Relaxed structures: C4H6N4O3S2

Hydrostatic pressure was applied to C4H6N4O3S2. The atoms and the lattice relaxed at each pressure.

C4H6N4O3S2 (P-1), relaxed in HSE06+D3 (VASP):
{"group": "P-1", "cell": {"a": 5.269, "b": 8.927, "c": 9.362, "alpha": 105.54, "beta": 98.49, "gamma": 100.37}, "sites": [["C", "2i", 0.0886, 0.3455, 0.8663], ["C", "2i", 0.2682, 0.337, 0.7571], ["C", "2i", 0.3273, 0.1773, 0.5188], ["C", "2i", 0.428, 0.8361, 0.6711], ["H", "2i", 0.0096, 0.772, 0.1318], ["H", "2i", 0.0373, 0.1133, 0.6271], ["H", "2i", 0.0634, 0.5955, 0.1692], ["H", "2i", 0.1972, 0.4181, 0.9789], ["H", "2i", 0.4449, 0.1565, 0.0026], ["H", "2i", 0.4499, 0.6458, 0.8819], ["N", "2i", 0.2007, 0.203, 0.6363], ["N", "2i", 0.2477, 0.0423, 0.4076], ["N", "2i", 0.3888, 0.0355, 0.2988], ["N", "2i", 0.4057, 0.754, 0.9255], ["O", "2i", 0.0148, 0.6805, 0.7219], ["O", "2i", 0.1938, 0.9621, 0.8776], ["O", "2i", 0.4621, 0.4438, 0.7693], ["S", "2i", 0.2327, 0.8091, 0.8039], ["S", "2i", 0.4108, 0.6928, 0.503]]}

C4H6N4O3S2 (P-1), at 1 GPa, relaxed in HSE06+D3 (VASP):
{"group": "P-1", "cell": {"a": 5.182, "b": 8.755, "c": 9.112, "alpha": 104.3, "beta": 99.26, "gamma": 100.34}, "sites": [["C", "2i", 0.0839, 0.3441, 0.8686], ["C", "2i", 0.2682, 0.3382, 0.7591], ["C", "2i", 0.3313, 0.1789, 0.5183], ["C", "2i", 0.4182, 0.8338, 0.6735], ["H", "2i", 0.0128, 0.7761, 0.1289], ["H", "2i", 0.035, 0.112, 0.6275], ["H", "2i", 0.0734, 0.598, 0.1708], ["H", "2i", 0.1911, 0.4176, 0.9841], ["H", "2i", 0.4441, 0.1569, 0.9936], ["H", "2i", 0.4509, 0.6431, 0.891], ["N", "2i", 0.2013, 0.2036, 0.6369], ["N", "2i", 0.2506, 0.0426, 0.4059], ["N", "2i", 0.395, 0.0362, 0.2959], ["N", "2i", 0.4025, 0.7514, 0.9361], ["O", "2i", 0.0001, 0.324, 0.272], ["O", "2i", 0.1827, 0.9613, 0.8824], ["O", "2i", 0.4653, 0.4471, 0.7718], ["S", "2i", 0.2222, 0.8064, 0.8099], ["S", "2i", 0.402, 0.6891, 0.5039]]}

C4H6N4O3S2 (P-1), at 1 GPa, relaxed in rVV10 (our DFT code):
{"group": "P-1", "cell": {"a": 5.148, "b": 8.727, "c": 9.086, "alpha": 103.27, "beta": 100.34, "gamma": 99.97}, "sites": [["C", "2i", 0.0819, 0.3469, 0.867], ["C", "2i", 0.2692, 0.3418, 0.7582], ["C", "2i", 0.3341, 0.1805, 0.518], ["C", "2i", 0.4109, 0.8332, 0.6742], ["H", "2i", 0.0165, 0.7741, 0.1305], ["H", "2i", 0.0343, 0.1128, 0.6273], ["H", "2i", 0.0782, 0.5938, 0.1739], ["H", "2i", 0.1902, 0.4195, 0.9839], ["H", "2i", 0.4419, 0.1562, 0.9879], ["H", "2i", 0.4552, 0.644, 0.8972], ["N", "2i", 0.2026, 0.2055, 0.6364], ["N", "2i", 0.2528, 0.0427, 0.4062], ["N", "2i", 0.3997, 0.75, 0.9453], ["N", "2i", 0.4002, 0.0357, 0.2956], ["O", "2i", 0.017, 0.3274, 0.2703], ["O", "2i", 0.1705, 0.9645, 0.8842], ["O", "2i", 0.4679, 0.452, 0.7699], ["S", "2i", 0.212, 0.8062, 0.8123], ["S", "2i", 0.3936, 0.6847, 0.5041]]}

C4H6N4O3S2 (P-1), at 1 GPa, relaxed in r2SCAN+D3(BJ) (our DFT code):
{"group": "P-1", "cell": {"a": 5.147, "b": 8.653, "c": 9.003, "alpha": 102.86, "beta": 100.17, "gamma": 99.92}, "sites": [["C", "2i", 0.0828, 0.3453, 0.8667], ["C", "2i", 0.2689, 0.3403, 0.7575], ["C", "2i", 0.3327, 0.1794, 0.5177], ["C", "2i", 0.4137, 0.8344, 0.6749], ["H", "2i", 0.0128, 0.7756, 0.1293], ["H", "2i", 0.0348, 0.1124, 0.6275], ["H", "2i", 0.0772, 0.5965, 0.1755], ["H", "2i", 0.189, 0.419, 0.9828], ["H", "2i", 0.4432, 0.1593, 0.9888], ["H", "2i", 0.4528, 0.6419, 0.8965], ["N", "2i", 0.2022, 0.2045, 0.6363], ["N", "2i", 0.2511, 0.0426, 0.4059], ["N", "2i", 0.397, 0.0356, 0.2954], ["N", "2i", 0.4002, 0.7486, 0.9437], ["O", "2i", 0.0101, 0.3244, 0.2692], ["O", "2i", 0.1772, 0.9641, 0.8844], ["O", "2i", 0.4656, 0.4495, 0.7686], ["S", "2i", 0.2164, 0.8067, 0.8127], ["S", "2i", 0.3962, 0.6877, 0.5053]]}

C4H6N4O3S2 (P-1), at 1 GPa, relaxed in r2SCAN+D3(BJ)-ATM (our DFT code):
{"group": "P-1", "cell": {"a": 5.165, "b": 8.672, "c": 9.026, "alpha": 102.95, "beta": 100.05, "gamma": 99.98}, "sites": [["C", "2i", 0.0841, 0.3447, 0.8672], ["C", "2i", 0.2693, 0.3397, 0.7579], ["C", "2i", 0.3323, 0.1793, 0.5181], ["C", "2i", 0.4149, 0.8345, 0.6743], ["H", "2i", 0.0097, 0.7761, 0.1281], ["H", "2i", 0.0352, 0.1124, 0.6276], ["H", "2i", 0.0767, 0.5984, 0.1752], ["H", "2i", 0.1898, 0.4192, 0.9827], ["H", "2i", 0.444, 0.1596, 0.9902], ["H", "2i", 0.4521, 0.6419, 0.8953], ["N", "2i", 0.2022, 0.2042, 0.6365], ["N", "2i", 0.2507, 0.0427, 0.4063], ["N", "2i", 0.3962, 0.0358, 0.296], ["N", "2i", 0.4, 0.7486, 0.9423], ["O", "2i", 0.0081, 0.3241, 0.2703], ["O", "2i", 0.1787, 0.9638, 0.8836], ["O", "2i", 0.4657, 0.4486, 0.7691], ["S", "2i", 0.2177, 0.8068, 0.8117], ["S", "2i", 0.3972, 0.6882, 0.5048]]}

C4H6N4O3S2 (P-1), at 2 GPa, relaxed in HSE06+D3 (VASP):
{"group": "P-1", "cell": {"a": 5.106, "b": 8.639, "c": 8.968, "alpha": 103.46, "beta": 99.89, "gamma": 100.22}, "sites": [["C", "2i", 0.0799, 0.3438, 0.8694], ["C", "2i", 0.2677, 0.3395, 0.7602], ["C", "2i", 0.3343, 0.1801, 0.5185], ["C", "2i", 0.4115, 0.8324, 0.6744], ["H", "2i", 0.0177, 0.778, 0.1283], ["H", "2i", 0.0332, 0.1114, 0.6282], ["H", "2i", 0.0803, 0.5978, 0.1722], ["H", "2i", 0.1869, 0.4172, 0.9867], ["H", "2i", 0.4409, 0.1565, 0.9888], ["H", "2i", 0.4536, 0.6421, 0.8959], ["N", "2i", 0.2018, 0.2043, 0.6375], ["N", "2i", 0.2526, 0.0427, 0.4056], ["N", "2i", 0.3991, 0.0363, 0.295], ["N", "2i", 0.4025, 0.7503, 0.9421], ["O", "2i", 0.0108, 0.3266, 0.2678], ["O", "2i", 0.1753, 0.9615, 0.8847], ["O", "2i", 0.4669, 0.4502, 0.7728], ["S", "2i", 0.2156, 0.8051, 0.8133], ["S", "2i", 0.3958, 0.6867, 0.5044]]}

C4H6N4O3S2 (P-1), at 2 GPa, relaxed in r2SCAN+D3(BJ)-ATM (our DFT code):
{"group": "P-1", "cell": {"a": 5.099, "b": 8.558, "c": 8.884, "alpha": 102.18, "beta": 100.64, "gamma": 99.95}, "sites": [["C", "2i", 0.0792, 0.3443, 0.8676], ["C", "2i", 0.2682, 0.3411, 0.7586], ["C", "2i", 0.3348, 0.1806, 0.5179], ["C", "2i", 0.4088, 0.833, 0.6755], ["H", "2i", 0.0171, 0.7783, 0.1292], ["H", "2i", 0.0334, 0.1113, 0.6276], ["H", "2i", 0.0826, 0.5969, 0.176], ["H", "2i", 0.1848, 0.4174, 0.9855], ["H", "2i", 0.4422, 0.1594, 0.9844], ["H", "2i", 0.4535, 0.6403, 0.9009], ["N", "2i", 0.2025, 0.2048, 0.6368], ["N", "2i", 0.2521, 0.043, 0.4054], ["N", "2i", 0.3994, 0.7472, 0.9486], ["N", "2i", 0.3995, 0.0362, 0.2944], ["O", "2i", 0.0181, 0.3267, 0.2664], ["O", "2i", 0.1727, 0.9641, 0.8862], ["O", "2i", 0.4664, 0.4519, 0.7699], ["S", "2i", 0.2115, 0.8054, 0.8152], ["S", "2i", 0.3912, 0.6855, 0.5052]]}

C4H6N4O3S2 (P-1), at 3 GPa, relaxed in HSE06+D3 (VASP):
{"group": "P-1", "cell": {"a": 5.054, "b": 8.535, "c": 8.845, "alpha": 102.8, "beta": 100.46, "gamma": 100.12}, "sites": [["C", "2i", 0.0766, 0.3434, 0.8697], ["C", "2i", 0.2668, 0.3407, 0.7603], ["C", "2i", 0.3355, 0.1813, 0.5178], ["C", "2i", 0.4069, 0.8312, 0.6756], ["H", "2i", 0.0178, 0.7801, 0.1269], ["H", "2i", 0.0311, 0.1104, 0.6274], ["H", "2i", 0.0887, 0.6001, 0.1747], ["H", "2i", 0.1824, 0.4184, 0.9884], ["H", "2i", 0.4392, 0.1562, 0.9835], ["H", "2i", 0.4555, 0.6406, 0.9009], ["N", "2i", 0.2012, 0.2047, 0.6371], ["N", "2i", 0.2534, 0.0429, 0.4045], ["N", "2i", 0.4018, 0.0364, 0.2935], ["N", "2i", 0.4025, 0.7491, 0.9477], ["O", "2i", 0.018, 0.3287, 0.2651], ["O", "2i", 0.1706, 0.9618, 0.8866], ["O", "2i", 0.4676, 0.4526, 0.7731], ["S", "2i", 0.2112, 0.804, 0.8161], ["S", "2i", 0.3917, 0.6843, 0.5051]]}

C4H6N4O3S2 (P-1), at 3 GPa, relaxed in rVV10 (our DFT code):
{"group": "P-1", "cell": {"a": 5.038, "b": 8.518, "c": 8.867, "alpha": 101.88, "beta": 101.29, "gamma": 99.81}, "sites": [["C", "2i", 0.0763, 0.3462, 0.8677], ["C", "2i", 0.2684, 0.344, 0.7589], ["C", "2i", 0.3382, 0.1826, 0.5177], ["C", "2i", 0.4012, 0.8311, 0.676], ["H", "2i", 0.0198, 0.778, 0.1289], ["H", "2i", 0.032, 0.1109, 0.6276], ["H", "2i", 0.0908, 0.5954, 0.1773], ["H", "2i", 0.1834, 0.4201, 0.987], ["H", "2i", 0.4385, 0.1562, 0.9797], ["H", "2i", 0.4595, 0.6416, 0.9046], ["N", "2i", 0.2035, 0.2063, 0.6368], ["N", "2i", 0.2543, 0.0432, 0.4049], ["N", "2i", 0.3997, 0.7474, 0.9547], ["N", "2i", 0.4047, 0.0361, 0.2934], ["O", "2i", 0.0331, 0.3305, 0.2642], ["O", "2i", 0.1618, 0.966, 0.888], ["O", "2i", 0.4696, 0.4573, 0.7697], ["S", "2i", 0.2027, 0.8046, 0.8176], ["S", "2i", 0.3836, 0.6806, 0.5052]]}

C4H6N4O3S2 (P-1), at 3 GPa, relaxed in r2SCAN+D3(BJ) (our DFT code):
{"group": "P-1", "cell": {"a": 5.039, "b": 8.448, "c": 8.765, "alpha": 101.62, "beta": 101.2, "gamma": 99.83}, "sites": [["C", "2i", 0.0771, 0.345, 0.868], ["C", "2i", 0.268, 0.343, 0.7587], ["C", "2i", 0.3367, 0.1815, 0.5173], ["C", "2i", 0.4038, 0.8322, 0.6769], ["H", "2i", 0.0168, 0.7794, 0.1277], ["H", "2i", 0.0319, 0.1105, 0.6276], ["H", "2i", 0.0896, 0.5976, 0.1782], ["H", "2i", 0.1823, 0.4196, 0.9872], ["H", "2i", 0.4407, 0.1586, 0.9791], ["H", "2i", 0.4558, 0.6396, 0.9051], ["N", "2i", 0.2029, 0.2053, 0.6367], ["N", "2i", 0.2529, 0.0427, 0.4041], ["N", "2i", 0.399, 0.7463, 0.9543], ["N", "2i", 0.402, 0.0357, 0.2925], ["O", "2i", 0.0267, 0.3284, 0.2635], ["O", "2i", 0.1676, 0.9654, 0.8885], ["O", "2i", 0.4674, 0.4555, 0.7695], ["S", "2i", 0.2064, 0.8049, 0.8183], ["S", "2i", 0.3863, 0.6832, 0.5059]]}

C4H6N4O3S2 (P-1), at 3 GPa, relaxed in r2SCAN+D3(BJ)-ATM (our DFT code):
{"group": "P-1", "cell": {"a": 5.05, "b": 8.466, "c": 8.78, "alpha": 101.69, "beta": 101.11, "gamma": 99.9}, "sites": [["C", "2i", 0.0775, 0.3445, 0.8681], ["C", "2i", 0.268, 0.3426, 0.7587], ["C", "2i", 0.3362, 0.1814, 0.5173], ["C", "2i", 0.4048, 0.8323, 0.6768], ["H", "2i", 0.0151, 0.7797, 0.1271], ["H", "2i", 0.0318, 0.1105, 0.6275], ["H", "2i", 0.0897, 0.5991, 0.1783], ["H", "2i", 0.1823, 0.4197, 0.9869], ["H", "2i", 0.4409, 0.1589, 0.9798], ["H", "2i", 0.4558, 0.6396, 0.9045], ["N", "2i", 0.2026, 0.2052, 0.6366], ["N", "2i", 0.2527, 0.0428, 0.4042], ["N", "2i", 0.3992, 0.7462, 0.9535], ["N", "2i", 0.4015, 0.0358, 0.2927], ["O", "2i", 0.0252, 0.3285, 0.264], ["O", "2i", 0.1685, 0.9648, 0.8884], ["O", "2i", 0.4673, 0.4548, 0.7696], ["S", "2i", 0.2074, 0.8046, 0.8178], ["S", "2i", 0.3872, 0.6835, 0.5059]]}
